Relaxed structures: Co6PdNi

Films of Co6PdNi with (11-20) faces were cut to different thicknesses. Each has the bulk's composition, and bare surfaces. The in-plane lattice was held at the bulk's, and all atoms relaxed.

Co6PdNi (P3m1), spin-polarized, relaxed in PBEsol:
{"group": "P3m1", "cell": {"a": 2.515, "c": 16.11}, "sites": [["Co", "1a", 0, 0, 0.1812], ["Co", "1a", 0, 0, 0.9376], ["Co", "1c", "2/3", "1/3", 0.059], ["Co", "1c", "2/3", "1/3", 0.3007], ["Co", "1c", "2/3", "1/3", 0.5733], ["Co", "1c", "2/3", "1/3", 0.8168], ["Ni", "1a", 0, 0, 0.6944], ["Pd", "1a", 0, 0, 0.437]]}

The (11-20) surface of Co6PdNi (P3m1), 3.8 Å film, spin-polarized, relaxed in r2SCAN:
24
Lattice="16.2995 0 0 0 4.3854 0 0 0 15.5153" pbc="T T F"
Pd 9.183 2.258 6.277
Co 0.999 2.133 6.618
Ni 5.065 2.203 6.62
Co 13.222 2.236 6.614
Co 3.038 3.544 6.637
Co 7.021 3.642 6.605
Co 15.313 3.599 6.621
Co 11.364 3.721 6.578
Ni 5.037 0.062 7.758
Pd 9.19 0.069 7.758
Co 3.026 1.384 7.758
Co 7.075 1.475 7.758
Co 15.252 1.48 7.758
Co 11.225 1.569 7.758
Co 1.032 4.308 7.758
Co 13.346 4.377 7.758
Co 0.999 2.133 8.898
Ni 5.065 2.203 8.896
Co 13.222 2.236 8.902
Co 3.038 3.544 8.878
Co 7.021 3.642 8.91
Co 15.313 3.599 8.894
Co 11.364 3.721 8.938
Pd 9.183 2.258 9.238

The (11-20) surface of Co6PdNi (P3m1), 3.8 Å film, spin-polarized, relaxed in PBEsol:
24
Lattice="16.1094 0 0 0 4.3566 0 0 0 15.5153" pbc="T T F"
Pd 9.071 2.187 6.32
Ni 4.952 2.233 6.625
Co 1 2.28 6.609
Co 13.164 2.275 6.612
Co 11.224 3.545 6.633
Co 2.966 3.566 6.629
Co 15.137 3.58 6.617
Co 6.92 3.536 6.66
Pd 9.083 0.022 7.758
Co 0.996 0.05 7.758
Ni 4.942 0.09 7.758
Co 13.176 0.06 7.758
Co 2.925 1.41 7.758
Co 6.966 1.396 7.758
Co 11.214 1.407 7.758
Co 15.141 1.442 7.758
Ni 4.952 2.233 8.891
Co 1 2.28 8.907
Co 13.164 2.275 8.903
Co 6.92 3.536 8.855
Co 11.224 3.545 8.882
Co 2.966 3.566 8.886
Co 15.137 3.58 8.898
Pd 9.071 2.187 9.195

The (11-20) surface of Co6PdNi (P3m1), 5.0 Å film, spin-polarized, relaxed in r2SCAN:
32
Lattice="16.2995 0 0 0 4.3854 0 0 0 16.773" pbc="T T F"
Pd 9.159 2.227 6.219
Co 7.006 3.615 6.622
Co 11.331 3.581 6.631
Co 1.031 2.247 6.682
Ni 5.031 2.228 6.662
Co 13.29 2.24 6.678
Co 3.025 3.591 6.673
Co 15.311 3.597 6.688
Co 1.023 0.009 7.711
Pd 9.175 0.042 7.668
Co 13.28 0.005 7.718
Ni 5.045 0.05 7.725
Co 3.024 1.431 7.716
Co 11.307 1.45 7.695
Co 15.313 1.438 7.708
Co 7.046 1.485 7.71
Ni 5.045 2.243 9.048
Co 1.023 2.202 9.062
Pd 9.175 2.234 9.105
Co 13.28 2.198 9.054
Co 3.024 3.624 9.057
Co 11.307 3.643 9.078
Co 15.313 3.631 9.065
Co 7.046 3.678 9.063
Ni 5.031 0.035 10.111
Co 13.29 0.047 10.095
Co 1.031 0.054 10.091
Co 3.025 1.398 10.1
Co 11.331 1.388 10.142
Co 15.311 1.405 10.085
Co 7.006 1.422 10.151
Pd 9.159 0.035 10.554

The (11-20) surface of Co6PdNi (P3m1), 5.0 Å film, spin-polarized, relaxed in PBEsol:
32
Lattice="16.1094 0 0 0 4.3566 0 0 0 16.773" pbc="T T F"
Pd 9.068 2.174 6.234
Co 1.004 2.276 6.7
Ni 4.956 2.251 6.664
Co 13.163 2.271 6.691
Co 6.927 3.538 6.707
Co 11.223 3.547 6.677
Co 2.966 3.564 6.7
Co 15.131 3.562 6.701
Co 1.001 0.061 7.718
Ni 4.974 0.067 7.735
Co 13.14 0.065 7.729
Co 2.974 1.411 7.731
Co 6.959 1.425 7.71
Co 11.179 1.425 7.709
Co 15.137 1.41 7.72
Pd 9.074 4.351 7.672
Ni 4.974 2.246 9.038
Co 13.14 2.243 9.044
Co 2.974 3.59 9.042
Co 1.001 2.239 9.055
Pd 9.074 2.173 9.101
Co 6.959 3.603 9.063
Co 11.179 3.604 9.064
Co 15.137 3.588 9.053
Co 1.004 0.098 10.073
Ni 4.956 0.073 10.109
Co 13.163 0.093 10.082
Co 2.966 1.386 10.073
Co 6.927 1.36 10.066
Co 11.223 1.369 10.095
Co 15.131 1.384 10.072
Pd 9.068 4.353 10.539

The (11-20) surface of Co6PdNi (P3m1), 6.3 Å film, spin-polarized, relaxed in r2SCAN:
40
Lattice="16.2995 0 0 0 4.3854 0 0 0 18.0306" pbc="T T F"
Pd 9.164 2.231 6.152
Co 6.986 3.571 6.647
Co 11.326 3.567 6.62
Co 1.016 2.23 6.671
Ni 5.014 2.208 6.672
Co 13.335 2.218 6.663
Co 3.026 3.625 6.665
Co 15.315 3.643 6.666
Pd 9.173 0.043 7.583
Co 1.028 0.006 7.749
Co 11.35 1.437 7.713
Co 3.005 1.453 7.749
Co 15.321 1.472 7.746
Co 13.28 4.375 7.747
Ni 5.026 0.047 7.768
Co 7.022 1.457 7.753
Co 1.014 2.218 9.015
Ni 5.023 2.206 9.015
Pd 9.203 2.221 9.015
Co 13.288 2.188 9.015
Co 3.002 3.647 9.015
Co 7.032 3.666 9.015
Co 11.343 3.656 9.015
Co 15.309 3.662 9.015
Co 1.028 0.006 10.282
Ni 5.026 0.047 10.262
Co 11.35 1.437 10.318
Co 3.005 1.453 10.282
Co 7.022 1.457 10.278
Co 15.321 1.472 10.285
Co 13.28 4.375 10.284
Pd 9.173 0.043 10.448
Co 1.016 2.23 11.359
Ni 5.014 2.208 11.359
Co 13.335 2.218 11.367
Co 3.026 3.625 11.366
Co 6.986 3.571 11.384
Co 11.326 3.567 11.411
Co 15.315 3.643 11.365
Pd 9.164 2.231 11.879

The (11-20) surface of Co6PdNi (P3m1), 6.3 Å film, spin-polarized, relaxed in PBEsol:
40
Lattice="16.1094 0 0 0 4.3566 0 0 0 18.0306" pbc="T T F"
Pd 9.061 2.19 6.195
Co 1 2.243 6.666
Ni 4.941 2.22 6.676
Co 13.182 2.235 6.655
Co 2.959 3.58 6.686
Co 6.908 3.557 6.694
Co 11.241 3.56 6.652
Co 15.143 3.592 6.668
Pd 9.081 0.012 7.598
Co 11.219 1.44 7.724
Co 0.998 0.029 7.759
Co 13.158 0.023 7.756
Ni 4.955 0.057 7.765
Co 2.948 1.417 7.765
Co 6.946 1.434 7.752
Co 15.137 1.434 7.761
Co 0.996 2.189 9.015
Ni 4.968 2.197 9.015
Pd 9.084 2.182 9.015
Co 13.139 2.181 9.015
Co 2.965 3.623 9.015
Co 6.935 3.634 9.015
Co 11.214 3.645 9.015
Co 15.136 3.625 9.015
Co 0.998 0.029 10.271
Co 13.158 0.023 10.274
Ni 4.955 0.057 10.265
Co 2.948 1.417 10.266
Co 6.946 1.434 10.279
Co 11.219 1.44 10.307
Co 15.137 1.434 10.269
Pd 9.081 0.012 10.433
Co 2.959 3.58 11.345
Co 6.908 3.557 11.337
Co 1 2.243 11.364
Ni 4.941 2.22 11.355
Co 13.182 2.235 11.375
Co 11.241 3.56 11.378
Co 15.143 3.592 11.363
Pd 9.061 2.19 11.836
